Crystal record: Sr5V2Cr3O14 (P1)

The starting structure is that of Ba5Cr5O14 (C2/m), with the Cr on one of its sites replaced by V, and Ba replaced by Sr.

Method
VASP relaxed the atoms and the lattice in PBE+U, with PBE PAW potentials (O, V_pv, Cr_pv, Sr_sv), a 520 eV cutoff, Gaussian smearing of 0.05 eV, U = 3.25 eV on V d, U = 3.7 eV on Cr d and 5×5×2 k-points along the computed cell's own vectors. r2SCAN was run once at that geometry, with no U, from the same starting spins. Its potential for Cr has the 3p shell in the core. The spins are collinear and spin–orbit coupling is left out, so no moment has an orbital part. An atom's moment is the part within a sphere round it, so the atoms' moments needn't add up to the cell's. In a test, such moments on V to Ni lay typically 0.2 to 0.4 μB from measured ordered moments. In a test, a search of spin orders like the one below ended with antiparallel spins for three in four known antiferromagnets, and with parallel ones for seven in eight ferromagnets.

Computing times, on virtual CPUs of a shared Intel Xeon server
Method | k-points | Work | Runs | Total CPU time
PBE+U (VASP) | 5×5×2 | 1 cell of 24 atoms, relaxed | 31 | 25 h
r2SCAN (VASP) | 5×5×2 | 1 cell of 24 atoms, fixed geometry | 1 | 2.2 h
A total includes any relaxation, mostly from another method's geometry, and further runs for band edges, spin states, other properties or references, whose cells and meshes can differ.

The PBE+U formation energy is against the pure elements, each relaxed by the same method but with no U on V or Cr. It includes the fitted corrections of Wang et al. (2021) that the Materials Project uses: −0.687 eV for each O, −1.700 eV for each V and −1.999 eV for each Cr. In a test on known compounds, such values lay typically 0.05 eV per atom from measured enthalpies, and over 0.18 in one case of ten. It doesn't show whether the crystal is stable against other compounds.

Structure
The crystal is triclinic, P1 (No. 1), with a = 5.689 Å, b = 5.698 Å, c = 11.751 Å, α = 89.6°, β = 89.2°, γ = 60.2°. These and the sites are of the conventional cell, and the computed one has 24 atoms.

Element | Site | Position | Spin moment in PBE+U (μB) | Spin moment in r2SCAN (μB)
O | 1a | 0.7125, 0.6918, 0.0244 | 0.04 | 0.04
O | 1a | 0.3762, 0.3428, 0.9822 | 0.00 | 0.01
O | 1a | 0.8745, 0.3158, 0.8246 | −0.01 | −0.01
O | 1a | 0.3123, 0.7848, 0.8244 | 0.00 | 0.01
O | 1a | 0.7708, 0.8778, 0.8095 | −0.02 | −0.02
O | 1a | 0.1380, 0.6628, 0.1800 | −0.01 | 0.00
O | 1a | 0.6614, 0.1991, 0.1838 | −0.01 | −0.01
O | 1a | 0.1950, 0.1315, 0.1675 | −0.01 | 0.00
O | 1a | 0.9080, 0.3096, 0.3879 | −0.01 | 0.00
O | 1a | 0.3136, 0.7946, 0.3879 | −0.01 | 0.00
O | 1a | 0.7961, 0.9005, 0.3909 | −0.01 | 0.00
O | 1a | 0.1034, 0.6899, 0.6054 | −0.01 | 0.00
O | 1a | 0.6918, 0.2129, 0.6064 | −0.01 | −0.01
O | 1a | 0.2125, 0.0989, 0.6077 | −0.01 | −0.01
V | 1a | 0.6540, 0.6610, 0.8801 | −0.94 | −0.86
V | 1a | 0.3360, 0.3332, 0.1253 | 0.04 | 0.06
Cr | 1a | 0.9955, 0.9974, 0.7152 | 2.86 | 2.74
Cr | 1a | 0.0046, 0.0007, 0.2858 | 2.86 | 2.74
Cr | 1a | 0.0044, 0.0019, 0.4996 | −2.83 | −2.71
Sr | 1a | 0.9538, 0.9795, 0.9906 | 0.00 | 0.00
Sr | 1a | 0.6724, 0.6682, 0.2413 | 0.00 | 0.00
Sr | 1a | 0.3268, 0.3305, 0.7596 | 0.00 | 0.00
Sr | 1a | 0.6686, 0.6712, 0.5674 | 0.00 | 0.00
Sr | 1a | 0.3393, 0.3360, 0.4451 | 0.00 | 0.00

Results
Net spin moment of the 24-atom cell: PBE+U gives 2.00 μB, r2SCAN gives 1.99 μB
Formation energy: PBE+U gives −2.821 eV/atom
Volume: PBE+U gives 13.78 Å³ per atom

In PBE+U the state given has antiparallel spins that don't cancel, and a gap at the computed k-points. Its spins started with sizes of 3 μB on V and 4 μB on Cr. The crystal was first relaxed from a start with parallel spins, and two other patterns of signs were then tried at that geometry. The lower lay 49 meV per atom of Cr or V below the first state, so it was relaxed in its turn and was taken further. The first had parallel spins, with a net moment of 10.00 μB for this cell. An order that wasn't tried may lie lower. While the symmetry was kept, the lowest of these states had partly filled d levels and no gap. So it was relaxed again with no symmetry, which lets the d orbitals fill otherwise. That lowered it by 26 meV per atom, and gave the structure and values here. The orders weren't compared again. Any distortions of under 0.02 Å were then averaged out. The crystal started in the space group C2/m and ended in P1. That change may belong to this one state at 0 K, and need not be seen in a sample.